Relaxed structures: GaAl6As5Sb2

One point defect at a time was put into GaAl6As5Sb2: As-on-Sb antisite (next to 4 Al); Cu interstitial. The perfect cell has 42 atoms. Its lattice was held, and the atoms relaxed.

GaAl6As5Sb2 (Cm), relaxed in PBEsol (Quantum ESPRESSO):
{"group": "Cm", "cell": {"a": 7.118, "b": 4.11, "c": 23.628, "beta": 95.76}, "sites": [["Al", "2a", 0.0009, 0, 0.0026], ["Al", "2a", 0.0695, 0.5, 0.7085], ["Al", "2a", 0.2135, 0.5, 0.1404], ["Al", "2a", 0.2884, 0, 0.8649], ["Al", "2a", 0.3571, 0.5, 0.5713], ["Al", "2a", 0.426, 0, 0.2779], ["As", "2a", 0.0346, 0.5, 0.6039], ["As", "2a", 0.1785, 0.5, 0.0356], ["As", "2a", 0.3222, 0.5, 0.4667], ["As", "2a", 0.3911, 0, 0.1732], ["As", "2a", 0.466, 0.5, 0.8979], ["Ga", "2a", 0.1444, 0, 0.4334], ["Sb", "2a", 0.1072, 0, 0.3214], ["Sb", "2a", 0.2507, 0, 0.7522]]}

GaAl6As5Sb2 (Cm), relaxed in LDA (CP2K):
{"group": "Cm", "cell": {"a": 7.062, "b": 4.077, "c": 23.427, "beta": 95.77}, "sites": [["Al", "2a", 0.0008, 0, 0.0026], ["Al", "2a", 0.0695, 0.5, 0.7087], ["Al", "2a", 0.2135, 0.5, 0.1405], ["Al", "2a", 0.2882, 0, 0.8648], ["Al", "2a", 0.3571, 0.5, 0.5713], ["Al", "2a", 0.4261, 0, 0.2782], ["As", "2a", 0.0347, 0.5, 0.604], ["As", "2a", 0.1785, 0.5, 0.0357], ["As", "2a", 0.3224, 0.5, 0.4667], ["As", "2a", 0.3911, 0, 0.1734], ["As", "2a", 0.4659, 0.5, 0.8978], ["Ga", "2a", 0.1445, 0, 0.4332], ["Sb", "2a", 0.1071, 0, 0.3211], ["Sb", "2a", 0.2506, 0, 0.752]]}

A neutral As-on-Sb antisite (next to 4 Al) in GaAl6As5Sb2 (Cm), 42-atom cell, relaxed in PBEsol (Quantum ESPRESSO):
42
Lattice="6.1647 -3.5592 0 6.1647 3.5592 0 -2.0549 1.1864 23.5082" pbc="T T T"
As 4.127 0.01 2.453
As 8.202 0.01 2.452
As 6.164 3.54 2.453
Al 4.109 -2.373 3.199
Al 2.055 1.187 3.199
Al 6.165 1.187 3.318
Sb 4.11 -2.373 5.842
Sb 2.055 1.186 5.842
As 6.165 1.186 5.828
Al 6.165 -1.061 6.782
Al 4.219 2.31 6.782
Al 8.111 2.31 6.782
As 6.165 -1.17 9.252
As 4.124 2.365 9.253
As 8.205 2.365 9.252
Al 0 0.005 10.035
Al 4.105 -0.003 10.035
Al 8.224 -0.002 10.035
As 0 0.008 12.504
As 4.103 -0.004 12.504
As 8.225 -0.003 12.504
Ga 4.11 -2.373 13.308
Ga 2.055 1.187 13.308
Ga 6.164 1.187 13.289
Sb 2.056 1.187 15.949
Sb 6.163 1.187 15.934
Sb 10.275 1.185 15.949
Al 6.165 -1.183 16.974
Al 4.113 2.371 16.981
Al 8.217 2.371 16.974
As 6.165 -1.185 19.442
As 8.219 2.372 19.442
As 4.111 2.372 19.451
Al 0.003 0.002 20.229
Al 4.11 -0.004 20.229
Al 8.217 0.001 20.229
As 0.008 0.005 22.701
As 4.11 -0.01 22.701
As 8.212 0.004 22.701
Al 2.068 1.193 23.489
Al 6.153 1.193 23.488
Al 4.11 4.731 23.489

A neutral As-on-Sb antisite (next to 4 Al) in GaAl6As5Sb2 (Cm), 42-atom cell, relaxed in LDA (CP2K):
42
Lattice="6.1157 -3.5309 0 6.1157 3.5309 0 -2.0386 1.177 23.3082" pbc="T T T"
As 4.093 0.009 2.434
As 8.138 0.009 2.433
As 6.116 3.512 2.434
Al 4.077 -2.354 3.177
Al 2.039 1.177 3.177
Al 6.116 1.177 3.291
Sb 4.078 -2.354 5.796
Sb 2.039 1.177 5.796
As 6.116 1.177 5.783
Al 6.116 -1.055 6.722
Al 4.183 2.293 6.723
Al 8.049 2.293 6.722
As 6.116 -1.161 9.173
As 4.091 2.346 9.174
As 8.14 2.346 9.173
Al 0 0.004 9.951
Al 4.073 -0.002 9.951
Al 8.158 -0.002 9.951
As 0 0.007 12.397
As 4.071 -0.003 12.397
As 8.159 -0.003 12.397
Ga 4.076 -2.354 13.195
Ga 2.038 1.178 13.195
Ga 6.115 1.178 13.178
Sb 2.04 1.178 15.816
Sb 6.114 1.178 15.804
Sb 10.193 1.176 15.816
Al 6.116 -1.174 16.822
Al 4.079 2.353 16.828
Al 8.152 2.353 16.822
As 6.116 -1.176 19.272
As 4.078 2.353 19.281
As 8.154 2.353 19.272
Al 0.003 0.002 20.055
Al 4.077 -0.003 20.055
Al 8.152 0.001 20.055
As 0.008 0.005 22.507
As 4.077 -0.009 22.507
As 8.147 0.004 22.507
Al 2.051 1.184 23.29
Al 6.104 1.184 23.29
Al 4.078 4.694 23.29

A neutral Cu interstitial in GaAl6As5Sb2 (Cm), 42-atom cell, relaxed in PBEsol (Quantum ESPRESSO):
43
Lattice="6.1647 -3.5592 0 6.1647 3.5592 0 -2.0549 1.1864 23.5082" pbc="T T T"
As 4.082 0.016 2.345
As 8.194 0.018 2.348
As 6.136 3.573 2.348
Al 4.085 -2.355 3.095
Al 2.028 1.202 3.089
Al 6.137 1.198 3.095
Sb 2.016 1.209 5.745
Sb 6.128 1.208 5.762
Sb 10.237 1.207 5.762
Al 6.19 -1.201 6.907
Cu 4.075 0.02 6.932
Al 8.123 2.368 6.913
Al 4.065 2.459 6.913
As 6.14 -1.172 9.346
As 8.111 2.393 9.351
As 4.038 2.457 9.351
Al 4.046 0.037 9.96
Al 8.149 0.042 10.142
Al 6.093 3.599 10.142
As 4.041 0.04 12.456
As 8.15 0.041 12.574
As 6.094 3.599 12.574
Ga 4.041 -2.308 13.297
Ga 2.009 1.213 13.294
Ga 6.074 1.213 13.297
Sb 4.052 -2.332 15.929
Sb 2.003 1.216 15.928
Sb 6.101 1.216 15.929
Al 6.112 -1.156 16.943
Al 4.053 2.41 16.943
Al 8.159 2.403 16.943
As 6.123 -1.162 19.403
As 4.066 2.4 19.402
As 8.174 2.397 19.402
Al -0.042 0.025 20.162
Al 4.067 0.024 20.158
Al 8.177 0.024 20.162
As -0.035 0.021 22.627
As 4.077 0.019 22.626
As 8.184 0.02 22.627
Al 2.023 1.205 23.385
Al 6.132 1.208 23.388
Al 10.24 1.204 23.388

A neutral Cu interstitial in GaAl6As5Sb2 (Cm), 42-atom cell, relaxed in LDA (CP2K):
43
Lattice="6.1157 -3.5309 0 6.1157 3.5309 0 -2.0386 1.177 23.3082" pbc="T T T"
As 4.047 0.017 2.324
As 8.126 0.019 2.335
As 6.085 3.546 2.335
Al 4.05 -2.332 3.079
Al 2.012 1.192 3.073
Al 6.083 1.189 3.079
Sb 4.042 -2.323 5.724
Sb 2.014 1.191 5.706
Sb 6.071 1.192 5.724
Al 6.146 -1.194 6.83
Al 8.059 2.348 6.837
Al 4.035 2.44 6.837
Cu 4.047 0.017 7.027
As 6.094 -1.165 9.253
As 4.008 2.438 9.258
As 8.047 2.372 9.258
Al 4.015 0.036 9.868
Al 8.086 0.041 10.046
Al 6.046 3.57 10.046
As 4.01 0.039 12.344
As 8.086 0.04 12.457
As 6.047 3.57 12.457
Ga 4.01 -2.291 13.179
Ga 1.993 1.203 13.177
Ga 6.028 1.203 13.179
Sb 4.02 -2.314 15.793
Sb 1.986 1.207 15.792
Sb 6.052 1.207 15.793
Al 6.063 -1.146 16.788
Al 4.02 2.39 16.787
Al 8.095 2.385 16.787
As 6.073 -1.152 19.23
As 4.032 2.382 19.23
As 8.108 2.379 19.23
Al -0.044 0.025 19.988
Al 4.034 0.025 19.984
Al 8.111 0.025 19.988
As -0.037 0.021 22.434
As 4.044 0.019 22.432
As 8.117 0.022 22.434
Al 2.005 1.196 23.185
Al 6.082 1.199 23.194
Al 10.157 1.195 23.194
